Crystal record: Mn2Ga2O5 (Ima2)

The starting structure is that of Ca2Al2O5 (Ima2), with Ca replaced by Mn, and Al replaced by Ga.

VASP relaxed the atoms and the lattice in PBE+U, with PBE PAW potentials (O, Mn_pv, Ga_d), a 520 eV cutoff, Gaussian smearing of 0.05 eV, U = 3.9 eV on Mn d and 4×4×4 k-points along the computed cell's own vectors. r2SCAN was run once at that geometry, with no U, from the same starting spins. The spins are collinear and spin–orbit coupling is left out, so no moment has an orbital part. An atom's moment is the part within a sphere round it, so the atoms' moments needn't add up to the cell's. In a test, such moments on V to Ni lay typically 0.2 to 0.4 μB from measured ordered moments. In a test, a search of spin orders like the one below ended with antiparallel spins for three in four known antiferromagnets, and with parallel ones for seven in eight ferromagnets.

Computing times, on virtual CPUs of a shared Intel Xeon server
Method | k-points | Work | Runs | Total CPU time
PBE+U (VASP) | 4×4×4 | 1 cell of 18 atoms, relaxed | 6 | 69 min
r2SCAN (VASP) | 4×4×4 | 1 cell of 18 atoms, fixed geometry | 1 | 26 min
A total includes any relaxation, mostly from another method's geometry, and further runs for band edges, spin states, other properties or references, whose cells and meshes can differ.

A machine-learned potential finds that the relaxed structure, once disturbed, distorts and gains about 28 meV per atom or more. The PBE+U formation energy is against the pure elements, each relaxed by the same method but with no U on Mn. It includes the fitted corrections of Wang et al. (2021) that the Materials Project uses: −0.687 eV for each O and −1.668 eV for each Mn. In a test on known compounds, such values lay typically 0.05 eV per atom from measured enthalpies, and over 0.18 in one case of ten. It doesn't show whether the crystal is stable against other compounds.

The crystal is orthorhombic (Ima2). Its 18-atom cell in JSON:
{"lattice_angstrom": [[0.0, 0.0, 5.4043], [0.0, 5.4211, 0.0], [-7.0018, 2.7106, 2.7022]], "species": ["O", "O", "O", "O", "O", "O", "O", "O", "O", "O", "Mn", "Mn", "Mn", "Mn", "Ga", "Ga", "Ga", "Ga"], "fractional": [[0.7891, 0.2773, 0.9258], [0.7149, 0.7227, 0.0742], [0.2891, 0.2969, 0.9258], [0.2149, 0.7031, 0.0742], [0.6437, 0.6197, 0.5], [0.1437, 0.3803, 0.5], [0.3021, 0.9773, 0.2816], [0.5838, 0.0227, 0.7184], [0.0838, 0.7589, 0.7184], [0.8021, 0.2411, 0.2816], [0.9181, 0.8966, 0.2255], [0.1436, 0.1034, 0.7745], [0.4181, 0.3778, 0.2255], [0.6436, 0.6222, 0.7745], [0.001, 0.5, 0.0], [0.501, 0.0, 0.0], [0.2951, 0.7047, 0.5], [0.7951, 0.2953, 0.5]]}

Spin moments in μB, in the same order of atoms:
PBE+U: −0.01 −0.01 0.01 0.01 0.00 0.00 0.01 0.01 −0.01 −0.01 4.60 4.60 −4.60 −4.60 0.00 0.00 0.00 0.00
r2SCAN: −0.01 −0.01 0.01 0.01 0.00 0.00 0.00 0.00 0.00 0.00 4.51 4.51 −4.51 −4.51 0.00 0.00 0.00 0.00

Property | Method and value
Net spin moment of the 18-atom cell | PBE+U gives 0.00 μB, r2SCAN gives 0.00 μB
Formation energy | PBE+U gives −2.072 eV/atom
Volume | PBE+U gives 11.40 Å³ per atom

In PBE+U the state given has antiparallel spins that cancel, and a gap at the computed k-points. Its spins started with sizes of 5 μB on Mn. The crystal was first relaxed from a start with parallel spins, and two other patterns of signs were then tried at that geometry. The lower lay 22 meV per atom of Mn below the first state, so it was relaxed in its turn and is the one given. The first had parallel spins, with a net moment of 20.00 μB for this cell. An order that wasn't tried may lie lower. The relaxation kept the symmetry of the atoms and their starting spins. Any distortions of under 0.02 Å were then averaged out.